Relaxed structures: Ba2UCoO6

In Ba2UCoO6, one U atom in 4 was replaced by Nb or W. All runs used one cell of 40 atoms, in which the atoms and the lattice relaxed.

Ba2UCoO6 (Fm-3m), spin-polarized, relaxed in LDA+U:
{"group": "Fm-3m", "cell": {"a": 8.187}, "sites": [["Ba", "8c", 0.25, 0.25, 0.25], ["Co", "4b", 0, 0, 0.5], ["O", "24e", 0, 0, 0.254], ["U", "4a", 0, 0, 0]]}

Ba2UCoO6 (Fm-3m), spin-polarized, relaxed in HSEsol:
{"group": "Fm-3m", "cell": {"a": 8.255}, "sites": [["Ba", "8c", 0.25, 0.25, 0.25], ["Co", "4b", 0, 0, 0.5], ["O", "24e", 0, 0, 0.249], ["U", "4a", 0, 0, 0]]}

Ba2UCoO6 (Fm-3m), spin-polarized, relaxed in HSE06:
{"group": "Fm-3m", "cell": {"a": 8.344}, "sites": [["Ba", "8c", 0.25, 0.25, 0.25], ["Co", "4b", 0, 0, 0.5], ["O", "24e", 0, 0, 0.2475], ["U", "4a", 0, 0, 0]]}

Nb substituting for U in Ba2UCoO6 (Fm-3m), 1 in 4, spin-polarized, relaxed in PBEsol:
{"group": "Pm-3m", "cell": {"a": 8.212}, "sites": [["Ba", "8g", 0.2434, 0.2434, 0.2434], ["Co", "1b", 0.5, 0.5, 0.5], ["Co", "3d", 0, 0, 0.5], ["Nb", "1a", 0, 0, 0], ["O", "6e", 0, 0, 0.244], ["O", "6f", 0.2517, 0.5, 0.5], ["O", "12h", 0, 0.2462, 0.5], ["U", "3c", 0, 0.5, 0.5]]}

Nb substituting for U in Ba2UCoO6 (Fm-3m), 1 in 4, spin-polarized, relaxed in r2SCAN:
{"group": "Pm-3m", "cell": {"a": 8.282}, "sites": [["Ba", "8g", 0.2447, 0.2447, 0.2447], ["Co", "1b", 0.5, 0.5, 0.5], ["Co", "3d", 0, 0, 0.5], ["Nb", "1a", 0, 0, 0], ["O", "6e", 0, 0, 0.2437], ["O", "6f", 0.2505, 0.5, 0.5], ["O", "12h", 0, 0.2483, 0.5], ["U", "3c", 0, 0.5, 0.5]]}

Nb substituting for U in Ba2UCoO6 (Fm-3m), 1 in 4, spin-polarized, relaxed in HSEsol:
{"group": "Pm-3m", "cell": {"a": 8.189}, "sites": [["Ba", "8g", 0.245, 0.245, 0.245], ["Co", "1b", 0.5, 0.5, 0.5], ["Co", "3d", 0, 0, 0.5], ["Nb", "1a", 0, 0, 0], ["O", "6e", 0, 0, 0.2442], ["O", "6f", 0.2447, 0.5, 0.5], ["O", "12h", 0, 0.2468, 0.5], ["U", "3c", 0, 0.5, 0.5]]}

Nb substituting for U in Ba2UCoO6 (Fm-3m), 1 in 4, spin-polarized, relaxed in HSE06 (doubtful):
{"group": "Pm-3m", "cell": {"a": 8.234}, "sites": [["Ba", "8g", 0.2449, 0.2449, 0.2449], ["Co", "1b", 0.5, 0.5, 0.5], ["Co", "3d", 0, 0, 0.5], ["Nb", "1a", 0, 0, 0], ["O", "6e", 0, 0, 0.2436], ["O", "6f", 0.2598, 0.5, 0.5], ["O", "12h", 0, 0.254, 0.5], ["U", "3c", 0, 0.5, 0.5]]}

W substituting for U in Ba2UCoO6 (Fm-3m), 1 in 4, spin-polarized, relaxed in PBEsol:
{"group": "Pm-3m", "cell": {"a": 8.213}, "sites": [["Ba", "8g", 0.2448, 0.2448, 0.2448], ["Co", "1b", 0.5, 0.5, 0.5], ["Co", "3d", 0, 0, 0.5], ["O", "6e", 0, 0, 0.2358], ["O", "6f", 0.2511, 0.5, 0.5], ["O", "12h", 0, 0.2454, 0.5], ["U", "3c", 0, 0.5, 0.5], ["W", "1a", 0, 0, 0]]}

W substituting for U in Ba2UCoO6 (Fm-3m), 1 in 4, spin-polarized, relaxed in HSEsol:
{"group": "Pm-3m", "cell": {"a": 8.216}, "sites": [["Ba", "8g", 0.2436, 0.2436, 0.2436], ["Co", "1b", 0.5, 0.5, 0.5], ["Co", "3d", 0, 0, 0.5], ["O", "6e", 0, 0, 0.2325], ["O", "6f", 0.2466, 0.5, 0.5], ["O", "12h", 0, 0.2485, 0.5], ["U", "3c", 0, 0.5, 0.5], ["W", "1a", 0, 0, 0]]}

W substituting for U in Ba2UCoO6 (Fm-3m), 1 in 4, spin-polarized, relaxed in HSE06:
{"group": "Pm-3m", "cell": {"a": 8.303}, "sites": [["Ba", "8g", 0.2434, 0.2434, 0.2434], ["Co", "1b", 0.5, 0.5, 0.5], ["Co", "3d", 0, 0, 0.5], ["O", "6e", 0, 0, 0.2311], ["O", "6f", 0.245, 0.5, 0.5], ["O", "12h", 0, 0.2496, 0.5], ["U", "3c", 0, 0.5, 0.5], ["W", "1a", 0, 0, 0]]}
